Relaxed structures: Li2S

The amount of Cl in Li2S was varied, by putting it in place of one S atom in cells of 60, 39 and 24 atoms. In each cell the atoms and the lattice relaxed.

Cl substituting for S in Li2S (Fm-3m), 5% Cl, spin-polarized, relaxed in r2SCAN (our DFT code):
{"group": "I4/m", "cell": {"a": 12.725, "c": 11.423}, "sites": [["Cl", "2a", 0, 0, 0], ["Li", "16i", 0.0491, 0.8504, 0.3767], ["Li", "16i", 0.0506, 0.35, 0.3747], ["Li", "16i", 0.0512, 0.352, 0.1243], ["Li", "16i", 0.0532, 0.8401, 0.1329], ["Li", "16i", 0.2476, 0.7503, 0.3757], ["S", "2b", 0, 0, 0.5], ["S", "4d", 0, 0.5, 0.25], ["S", "8h", 0.0986, 0.7005, 0.5], ["S", "8h", 0.1, 0.7009, 0], ["S", "16i", 0.1001, 0.1994, 0.2489]]}

Cl substituting for S in Li2S (Fm-3m), 5% Cl, spin-polarized, relaxed in PBEsol (GPAW):
{"group": "I4/m", "cell": {"a": 12.734, "c": 11.42}, "sites": [["Cl", "2a", 0, 0, 0], ["Li", "16i", 0.0491, 0.8504, 0.3765], ["Li", "16i", 0.0506, 0.35, 0.3745], ["Li", "16i", 0.0511, 0.3519, 0.1244], ["Li", "16i", 0.053, 0.8405, 0.1325], ["Li", "16i", 0.2477, 0.7503, 0.3755], ["S", "2b", 0, 0, 0.5], ["S", "4d", 0, 0.5, 0.25], ["S", "8h", 0.0986, 0.7004, 0.5], ["S", "8h", 0.1001, 0.7008, 0], ["S", "16i", 0.1001, 0.1995, 0.249]]}

Cl substituting for S in Li2S (Fm-3m), 7.69% Cl, relaxed in r2SCAN (our DFT code):
{"group": "R-3", "cell": {"a": 14.531, "c": 9.884}, "sites": [["Cl", "3a", 0, 0, 0], ["Li", "6c", 0, 0, 0.2683], ["Li", "18f", 0.025, 0.4343, 0.919], ["Li", "18f", 0.0255, 0.4364, 0.4172], ["Li", "18f", 0.0521, 0.8711, 0.5816], ["Li", "18f", 0.0547, 0.8644, 0.0893], ["S", "18f", 0.0271, 0.4366, 0.6674], ["S", "18f", 0.0513, 0.8721, 0.3325]]}

Cl substituting for S in Li2S (Fm-3m), 7.69% Cl, relaxed in PBEsol (GPAW):
{"group": "R-3", "cell": {"a": 14.536, "c": 9.886}, "sites": [["Cl", "3a", 0, 0, 0], ["Li", "6c", 0, 0, 0.2672], ["Li", "18f", 0.025, 0.4343, 0.9189], ["Li", "18f", 0.0256, 0.4364, 0.4172], ["Li", "18f", 0.0521, 0.8712, 0.5817], ["Li", "18f", 0.0545, 0.8647, 0.0889], ["S", "18f", 0.027, 0.4366, 0.6674], ["S", "18f", 0.0513, 0.8721, 0.3325]]}

Cl substituting for S in Li2S (Fm-3m), 12.5% Cl, spin-polarized, relaxed in r2SCAN (our DFT code):
{"group": "Fm-3m", "cell": {"a": 11.42}, "sites": [["Cl", "4a", 0, 0, 0], ["Li", "32f", 0.1229, 0.1229, 0.3771], ["Li", "32f", 0.1329, 0.1329, 0.1329], ["S", "4b", 0, 0, 0.5], ["S", "24d", 0, 0.25, 0.25]]}

Cl substituting for S in Li2S (Fm-3m), 12.5% Cl, spin-polarized, relaxed in PBEsol (GPAW):
{"group": "Fm-3m", "cell": {"a": 11.43}, "sites": [["Cl", "4a", 0, 0, 0], ["Li", "32f", 0.1231, 0.1231, 0.3769], ["Li", "32f", 0.1325, 0.1325, 0.1325], ["S", "4b", 0, 0, 0.5], ["S", "24d", 0, 0.25, 0.25]]}

Cl substituting for S in Li2S (Fm-3m), 12.5% Cl, spin-polarized, relaxed in LDA (Quantum ESPRESSO):
{"group": "Fm-3m", "cell": {"a": 11.168}, "sites": [["Cl", "4a", 0, 0, 0], ["Li", "32f", 0.1231, 0.1231, 0.3769], ["Li", "32f", 0.1323, 0.1323, 0.1323], ["S", "4b", 0, 0, 0.5], ["S", "24d", 0, 0.25, 0.25]]}
